Computed properties of SrYRu2Si2 (P4mm)

SrYRu2Si2 was derived from LaYRu2Si2 (P4mm) by replacing La by Sr.

Method
The geometry is from r2SCAN (500 eV cutoff) under symmetry constraints. Values from PBEsol follow a separate relaxation.

Computing times, on virtual CPUs of a shared Intel Xeon server
Method | k-points | One run
r2SCAN | 9×9×6 | 90 s on 1 CPU
PBEsol | 9×9×6 | 69 s on 1 CPU
r2SCAN+SOC | 9×9×6 | 3.9 min on 1 CPU
HSE06 | 7×7×5 | 81 s on 4 CPUs
One run is the wall time to compute the 6-atom cell from scratch, at fixed geometry with those k-points, plus any analysis of its bands, orbitals and charges, which differs between methods.

The plasma energy is the unscreened one, from the bands' slopes on the Fermi surface, which was sampled on a fine grid of its own, and not on the k-mesh. It is not the plasmon's energy, which is shifted by transitions between bands. Among metals that have been measured, Drude fits to optical data mostly come within 10% of such values for simple and noble metals. They are up to about 40% lower for transition metals and their compounds, and lower still for strongly correlated ones. The mean over directions is a root mean square. The resistivity is only the part that phonons cause in a perfect, ordered crystal, by the Boltzmann equation with harmonic phonons and no thermal expansion. In tests, half of 74 compounds measured 1.1 to 2 times r2SCAN's value, or 1.2 to 2.1 times PBEsol's, in part from their defects. A quarter measured more, carbides often several times as much, and a few about a third less than was computed. The mean over directions is the inverse of the mean conductivity, and is near a polycrystal's value.

Structure
The crystal is tetragonal (P4mm). Its primitive cell in POSCAR format:
SrYRu2Si2
1.0
4.2268 0 0
0 4.2268 0
0 0 7.2171
Si Y Ru Sr
2 1 2 1
Direct
0 0 0.4991
0.5 0.5 0.819
0.5 0.5 0.3828
0.5 0 0.6583
0 0.5 0.6583
0 0 0.0023

Properties
Property | Method and value
Formation energy (eV/atom) | r2SCAN gives −0.730, PBEsol gives −0.684
Volume per atom (Å³) | r2SCAN gives 21.49, PBEsol gives 20.75
Resistivity from phonons at 300 K (mean over directions), in μΩ cm | PBEsol gives 62.4
Drude plasma energy (mean over directions), in eV | r2SCAN gives 2.67, PBEsol gives 2.76

It has no band gap in r2SCAN. It has none in HSE06 either.

Stability
At 0 K, PBEsol finds no imaginary vibration in a supercell of 108 atoms.